Tetragonal LaCuP from first principles

This crystal was built from LaRhP (I41md) by replacing Rh by Cu.

How was it computed?
The DFT code relaxed the cell in r2SCAN, with the DFT code's soft PAW datasets, plane waves to 500 eV, Gaussian smearing of 0.1 eV. A copy was also relaxed with the hybrid HSE06.

Computing times, on virtual CPUs of a shared AMD EPYC server
Method | k-points | One run
r2SCAN | 10×10×10 | 74 s on 1 CPU
r2SCAN+SOC | 10×10×10 | 1.7 min on 2 CPUs
HSE06 | 8×8×8 | 44 s on 8 CPUs
HSE12s | 8×8×8 | 53 s on 8 CPUs
One run is the wall time to compute the 6-atom cell from scratch, at fixed geometry with those k-points, plus any analysis of its bands, orbitals and charges, which differs between methods.

The formation energy's elemental references include orthorhombic P. The plasma energy is the unscreened one, from the bands' slopes on the Fermi surface, which was sampled on a fine grid of its own, and not on the k-mesh. It is not the plasmon's energy, which is shifted by transitions between bands. Among metals that have been measured, Drude fits to optical data mostly come within 10% of such values for simple and noble metals. They are up to about 40% lower for transition metals and their compounds, and lower still for strongly correlated ones. The mean over directions is a root mean square. The resistivity is only the part that phonons cause in a perfect, ordered crystal, by the Boltzmann equation with harmonic phonons and no thermal expansion. In tests, half of 74 compounds measured 1.1 to 2 times r2SCAN's value, or 1.2 to 2.1 times PBEsol's, in part from their defects. A quarter measured more, carbides often several times as much, and a few about a third less than was computed. With a mean free path under about 3 nm a real metal's resistivity begins to saturate. That is left out, and may be why PBEsol puts titanium's and vanadium's about 25% high. Vanadium's is 60% high in r2SCAN, which makes its coupling too strong. The mean over directions is the inverse of the mean conductivity, and is near a polycrystal's value. HSE06 tends to make a metal's bands too wide and its moments too large, so a GGA is often nearer to measurement.

Where are the atoms?
The crystal is tetragonal, I41md (No. 109), with a = 4.140 Å, c = 14.029 Å. Its sites are P 4a (0, 0, 0.4187); Cu 4a (0, 0, 0.5860); La 4a (0, 0, 0.0026).

What does the calculation predict?
Method | Formation energy (eV/atom) | Volume per atom (Å³) | Resistivity from phonons at 300 K (mean over directions), in μΩ cm | Drude plasma energy (mean over directions), in eV
r2SCAN | −1.114 | 20.04 | 85.0 | 2.92
HSE06 | −1.121 | 20.09 | n/a | n/a

It has no band gap in r2SCAN. It has none in HSE06 or HSE12s either.

What is known of its stability?
At 0 K, r2SCAN finds no imaginary vibration in a supercell of 162 atoms.